Relaxed structures: PdZrWSe6

In a sheet of PdZrWSe6, one Se atom in 18 (site 4 of 6) was replaced by Cl, As or Sb. All runs used one cell of 27 atoms, in which the atoms and the in-plane lattice relaxed.

A sheet of PdZrWSe6, relaxed in HSE06:
27
Lattice="-1.7865 10.0716 0 -8.4908 -6.7003 0 0 0 16.9289" pbc="T T F"
Se -7.552 -3.071 6.541
Se -8.147 0.286 6.541
Se -8.743 3.643 6.541
Se -1.946 -0.345 7.003
Se -2.542 3.012 7.003
Se -3.137 6.369 7.003
Se -4.657 -2.558 7.113
Se -5.253 0.8 7.113
Se -5.848 4.157 7.113
W -6.033 -4.533 7.991
W -6.628 -1.176 7.991
W -7.224 2.181 7.991
Pd -9.05 -3.337 8.43
Pd -9.645 0.021 8.43
Pd -10.241 3.378 8.43
Zr -3.057 1.189 8.898
Zr -3.653 4.546 8.898
Zr -4.248 7.904 8.898
Se -7.059 -2.984 9.778
Se -4.677 -0.83 9.771
Se -7.655 0.374 9.778
Se -5.272 2.528 9.771
Se -8.25 3.731 9.778
Se -5.868 5.885 9.771
Se -1.4 -0.248 10.422
Se -1.995 3.109 10.422
Se -2.591 6.466 10.422

Cl substituting for Se (site 4 of 6) in a sheet of PdZrWSe6, 1 in 18, relaxed in r2SCAN:
27
Lattice="-1.7858 10.0679 0 -8.5349 -6.7062 0 0 0 16.9289" pbc="T T F"
Se -7.577 -3.079 6.537
Se -8.174 0.285 6.537
Cl -8.82 3.628 6.553
Se -1.987 -0.353 7.003
Se -2.538 3.007 6.996
Se -3.135 6.371 6.996
Se -4.643 -2.549 7.061
Se -5.236 0.797 7.061
Se -5.895 4.147 7.09
W -6.057 -4.481 8.023
W -6.626 -1.175 7.998
W -7.228 2.124 8.023
Pd -9.074 -3.4 8.434
Pd -9.69 0.072 8.434
Pd -10.316 3.363 8.407
Zr -3.082 1.193 8.902
Zr -3.69 4.538 8.881
Zr -4.269 7.888 8.902
Se -7.105 -2.987 9.797
Se -4.699 -0.833 9.811
Se -7.699 0.362 9.797
Se -5.297 2.498 9.808
Se -8.302 3.72 9.75
Se -5.901 5.9 9.808
Se -1.363 -0.242 10.386
Se -2.016 3.116 10.423
Se -2.607 6.448 10.423

Cl substituting for Se (site 4 of 6) in a sheet of PdZrWSe6, 1 in 18, relaxed in PBEsol:
27
Lattice="-1.7523 9.8787 0 -8.3516 -6.5761 0 0 0 16.9289" pbc="T T F"
Se -7.442 -3.024 6.514
Se -8.028 0.28 6.514
Cl -8.624 3.565 6.57
Se -1.959 -0.347 6.966
Se -2.498 2.945 6.953
Se -3.085 6.255 6.953
Se -4.533 -2.501 7.081
Se -5.117 0.79 7.081
Se -5.738 4.077 7.107
W -5.962 -4.417 8.03
W -6.526 -1.158 8.004
W -7.118 2.097 8.03
Pd -8.89 -3.341 8.431
Pd -9.496 0.08 8.431
Pd -10.094 3.304 8.413
Zr -2.983 1.177 8.882
Zr -3.567 4.462 8.855
Zr -4.148 7.747 8.882
Se -6.956 -2.931 9.82
Se -4.608 -0.817 9.792
Se -7.54 0.36 9.82
Se -5.188 2.463 9.791
Se -8.13 3.653 9.799
Se -5.777 5.782 9.791
Se -1.314 -0.233 10.419
Se -1.951 3.061 10.454
Se -2.531 6.333 10.454

Cl substituting for Se (site 4 of 6) in a sheet of PdZrWSe6, 1 in 18, relaxed in HSE06:
27
Lattice="-1.7788 10.0287 0 -8.4964 -6.6791 0 0 0 16.9289" pbc="T T F"
Se -7.541 -3.066 6.541
Se -8.135 0.285 6.541
Cl -8.752 3.62 6.571
Se -1.978 -0.351 7.008
Se -2.529 2.997 7
Se -3.123 6.345 7
Se -4.63 -2.542 7.088
Se -5.221 0.795 7.088
Se -5.861 4.132 7.114
W -6.037 -4.469 8.021
W -6.608 -1.172 7.998
W -7.206 2.12 8.021
Pd -9.037 -3.371 8.432
Pd -9.645 0.057 8.432
Pd -10.265 3.351 8.4
Zr -3.065 1.19 8.896
Zr -3.669 4.521 8.881
Zr -4.247 7.857 8.896
Se -8.261 3.707 9.75
Se -7.068 -2.976 9.791
Se -4.687 -0.831 9.793
Se -7.66 0.364 9.791
Se -5.283 2.488 9.794
Se -5.883 5.875 9.794
Se -1.354 -0.24 10.37
Se -2.008 3.102 10.414
Se -2.598 6.425 10.414

As substituting for Se (site 4 of 6) in a sheet of PdZrWSe6, 1 in 18, relaxed in r2SCAN (doubtful: the result may have an error that comes from the set-up or the analysis):
27
Lattice="-1.7975 10.134 0 -8.4658 -6.7281 0 0 0 16.9289" pbc="T T F"
As -8.729 3.678 6.387
Se -7.574 -3.026 6.524
Se -8.152 0.237 6.524
Se -6.417 4.088 6.808
Se -1.845 -0.327 6.989
Se -2.565 3.063 7.018
Se -3.152 6.375 7.018
Se -4.626 -2.536 7.061
Se -5.216 0.791 7.061
W -6.601 -1.171 8.032
W -6.107 -4.346 8.082
W -7.23 1.981 8.082
Pd -10.094 3.436 8.424
Pd -9.016 -3.372 8.457
Pd -9.626 0.066 8.457
Zr -3.003 1.206 8.9
Zr -4.203 7.969 8.9
Zr -3.61 4.586 8.978
Se -5.221 2.57 9.731
Se -5.816 5.925 9.731
Se -4.585 -0.813 9.787
Se -8.152 3.78 9.757
Se -7.094 -2.952 9.88
Se -7.676 0.333 9.88
Se -1.315 -0.233 10.413
Se -1.964 3.132 10.48
Se -2.564 6.518 10.48

As substituting for Se (site 4 of 6) in a sheet of PdZrWSe6, 1 in 18, relaxed in PBEsol (doubtful: the result may have an error that comes from the set-up or the analysis):
27
Lattice="-1.7691 9.9736 0 -8.275 -6.6115 0 0 0 16.9289" pbc="T T F"
As -8.561 3.625 6.399
Se -7.413 -2.974 6.486
Se -7.984 0.243 6.486
Se -6.23 4.039 6.867
Se -1.793 -0.318 6.962
Se -2.534 3.01 6.974
Se -3.113 6.275 6.974
Se -4.502 -2.487 7.094
Se -5.082 0.787 7.094
W -6.497 -1.152 8.041
W -6.002 -4.276 8.093
W -7.106 1.951 8.093
Pd -8.827 -3.288 8.432
Pd -9.419 0.052 8.432
Pd -9.88 3.391 8.446
Zr -2.9 1.199 8.888
Zr -3.546 4.515 8.939
Zr -4.079 7.85 8.888
Se -5.12 2.52 9.739
Se -5.71 5.846 9.739
Se -4.478 -0.794 9.759
Se -7.962 3.731 9.799
Se -6.953 -2.889 9.905
Se -7.523 0.321 9.905
Se -1.273 -0.226 10.45
Se -1.909 3.103 10.478
Se -2.494 6.404 10.478

As substituting for Se (site 4 of 6) in a sheet of PdZrWSe6, 1 in 18, relaxed in HSE06 (doubtful: the result may have an error that comes from the set-up or the analysis):
27
Lattice="-1.7871 10.0754 0 -8.4321 -6.6918 0 0 0 16.9289" pbc="T T F"
As -8.695 3.654 6.398
Se -7.532 -3.004 6.528
Se -8.106 0.231 6.528
Se -6.39 4.063 6.821
Se -1.833 -0.325 6.991
Se -2.546 3.044 7.013
Se -3.131 6.341 7.013
Se -4.607 -2.526 7.088
Se -5.195 0.787 7.088
W -6.584 -1.168 8.047
W -6.087 -4.325 8.085
W -7.203 1.968 8.085
Pd -10.059 3.412 8.438
Pd -8.981 -3.336 8.451
Pd -9.58 0.044 8.451
Zr -2.983 1.201 8.893
Zr -4.175 7.922 8.893
Zr -3.591 4.559 8.965
Se -5.207 2.555 9.719
Se -5.798 5.885 9.719
Se -4.567 -0.81 9.761
Se -8.118 3.756 9.756
Se -7.068 -2.94 9.881
Se -7.648 0.33 9.881
Se -1.316 -0.233 10.416
Se -1.953 3.117 10.467
Se -2.549 6.477 10.467

Sb substituting for Se (site 4 of 6) in a sheet of PdZrWSe6, 1 in 18, relaxed in r2SCAN (doubtful: the result may have an error that comes from the set-up or the analysis):
27
Lattice="-1.8032 10.1657 0 -8.4841 -6.7477 0 0 0 16.9289" pbc="T T F"
Sb -8.86 3.671 6.196
Se -7.577 -3.012 6.53
Se -8.151 0.222 6.53
Se -6.405 4.107 6.834
Se -1.883 -0.334 6.994
Se -2.56 3.073 7.032
Se -3.15 6.4 7.032
Se -4.62 -2.534 7.066
Se -5.21 0.79 7.066
W -6.593 -1.17 8.043
W -6.111 -4.33 8.089
W -7.227 1.964 8.089
Pd -10.163 3.44 8.431
Pd -9.027 -3.369 8.461
Pd -9.635 0.059 8.461
Zr -3.012 1.211 8.918
Zr -4.215 7.993 8.918
Zr -3.622 4.6 8.977
Se -5.228 2.578 9.739
Se -8.19 3.79 9.717
Se -5.825 5.947 9.739
Se -4.586 -0.813 9.807
Se -7.103 -2.956 9.889
Se -7.687 0.333 9.889
Se -1.34 -0.238 10.443
Se -1.962 3.15 10.476
Se -2.562 6.533 10.476

Sb substituting for Se (site 4 of 6) in a sheet of PdZrWSe6, 1 in 18, relaxed in PBEsol (doubtful: the result may have an error that comes from the set-up or the analysis):
27
Lattice="-1.7744 10.0034 0 -8.286 -6.6288 0 0 0 16.9289" pbc="T T F"
Sb -8.684 3.619 6.211
Se -7.412 -2.959 6.493
Se -7.978 0.23 6.493
Se -6.214 4.057 6.899
Se -1.82 -0.323 6.962
Se -2.527 3.019 6.981
Se -3.109 6.3 6.981
Se -4.496 -2.487 7.101
Se -5.077 0.789 7.101
W -6.003 -4.263 8.103
W -6.49 -1.151 8.057
W -7.103 1.939 8.103
Pd -8.833 -3.277 8.436
Pd -9.421 0.039 8.436
Pd -9.935 3.397 8.463
Zr -2.901 1.206 8.899
Zr -3.556 4.528 8.931
Zr -4.084 7.873 8.899
Se -5.122 2.528 9.746
Se -5.715 5.868 9.746
Se -4.471 -0.793 9.769
Se -7.989 3.742 9.772
Se -6.961 -2.892 9.916
Se -7.531 0.321 9.916
Se -1.296 -0.23 10.479
Se -1.91 3.122 10.474
Se -2.494 6.415 10.474
